Relaxed structures: CdZnSSe

In CdZnSSe, every Zn atom was replaced by Mg, Hg or Pb. Each began in the structure of CdZnSSe, and the atoms and the lattice relaxed within its symmetry.

CdZnSSe (R3m), relaxed in r2SCAN+SOC (our DFT code):
{"group": "R3m", "cell": {"a": 4.059, "c": 40.322}, "sites": [["Cd", "3a", 0, 0, 0.5043], ["Cd", "3a", 0, 0, 0.7444], ["S", "3a", 0, 0, 0.0548], ["S", "3a", 0, 0, 0.314], ["Se", "3a", 0, 0, 0.5695], ["Se", "3a", 0, 0, 0.8097], ["Zn", "3a", 0, 0, 0.2562], ["Zn", "3a", 0, 0, 0.9971]]}

CdZnSSe (R3m), relaxed in LDA (CP2K):
{"group": "R3m", "cell": {"a": 3.999, "c": 39.736}, "sites": [["Cd", "3a", 0, 0, 0.5044], ["Cd", "3a", 0, 0, 0.7446], ["S", "3a", 0, 0, 0.0545], ["S", "3a", 0, 0, 0.314], ["Se", "3a", 0, 0, 0.5696], ["Se", "3a", 0, 0, 0.8098], ["Zn", "3a", 0, 0, 0.2562], ["Zn", "3a", 0, 0, 0.9968]]}

CdMgSSe (R3m), relaxed in r2SCAN (our DFT code):
{"group": "R3m", "cell": {"a": 4.175, "c": 40.895}, "sites": [["Cd", "3a", 0, 0, 0.5019], ["Cd", "3a", 0, 0, 0.7456], ["Mg", "3a", 0, 0, 0.2544], ["Mg", "3a", 0, 0, 0.9985], ["S", "3a", 0, 0, 0.0583], ["S", "3a", 0, 0, 0.3143], ["Se", "3a", 0, 0, 0.5666], ["Se", "3a", 0, 0, 0.8103]]}

CdMgSSe (R3m), relaxed in r2SCAN+SOC (our DFT code):
{"group": "R3m", "cell": {"a": 4.175, "c": 40.888}, "sites": [["Cd", "3a", 0, 0, 0.5019], ["Cd", "3a", 0, 0, 0.7456], ["Mg", "3a", 0, 0, 0.2544], ["Mg", "3a", 0, 0, 0.9985], ["S", "3a", 0, 0, 0.0583], ["S", "3a", 0, 0, 0.3143], ["Se", "3a", 0, 0, 0.5666], ["Se", "3a", 0, 0, 0.8103]]}

CdHgSSe (R3m), relaxed in r2SCAN (our DFT code):
{"group": "R3m", "cell": {"a": 4.263, "c": 41.804}, "sites": [["Cd", "3a", 0, 0, 0.4996], ["Cd", "3a", 0, 0, 0.7468], ["Hg", "3a", 0, 0, 0.0003], ["Hg", "3a", 0, 0, 0.2533], ["S", "3a", 0, 0, 0.062], ["S", "3a", 0, 0, 0.3145], ["Se", "3a", 0, 0, 0.563], ["Se", "3a", 0, 0, 0.8105]]}

CdHgSSe (R3m), relaxed in r2SCAN+SOC (our DFT code):
{"group": "R3m", "cell": {"a": 4.255, "c": 41.719}, "sites": [["Cd", "3a", 0, 0, 0.4998], ["Cd", "3a", 0, 0, 0.7467], ["Hg", "3a", 0, 0, 0.0001], ["Hg", "3a", 0, 0, 0.2534], ["S", "3a", 0, 0, 0.0618], ["S", "3a", 0, 0, 0.3145], ["Se", "3a", 0, 0, 0.5633], ["Se", "3a", 0, 0, 0.8104]]}

CdPbSSe (R3m), unstable to distortion according to a learned potential, relaxed in r2SCAN (our DFT code):
{"group": "R3m", "cell": {"a": 4.275, "c": 47.948}, "sites": [["Cd", "3a", 0, 0, 0.2467], ["Cd", "3a", 0, 0, 0.5055], ["Pb", "3a", 0, 0, 0.7512], ["Pb", "3a", 0, 0, 0.9928], ["S", "3a", 0, 0, 0.687], ["S", "3a", 0, 0, 0.9282], ["Se", "3a", 0, 0, 0.1899], ["Se", "3a", 0, 0, 0.4486]]}

CdPbSSe (R3m), unstable to distortion according to a learned potential, relaxed in r2SCAN+SOC (our DFT code):
{"group": "R3m", "cell": {"a": 4.263, "c": 48.15}, "sites": [["Cd", "3a", 0, 0, 0.4944], ["Cd", "3a", 0, 0, 0.7533], ["Pb", "3a", 0, 0, 0.0072], ["Pb", "3a", 0, 0, 0.2486], ["S", "3a", 0, 0, 0.0721], ["S", "3a", 0, 0, 0.313], ["Se", "3a", 0, 0, 0.5512], ["Se", "3a", 0, 0, 0.8101]]}

CdPbSSe (R3m), unstable to distortion according to a learned potential, relaxed in LDA (CP2K):
{"group": "R3m", "cell": {"a": 4.184, "c": 46.987}, "sites": [["Cd", "3a", 0, 0, 0.4952], ["Cd", "3a", 0, 0, 0.753], ["Pb", "3a", 0, 0, 0.0072], ["Pb", "3a", 0, 0, 0.2496], ["S", "3a", 0, 0, 0.0707], ["S", "3a", 0, 0, 0.3126], ["Se", "3a", 0, 0, 0.552], ["Se", "3a", 0, 0, 0.8097]]}
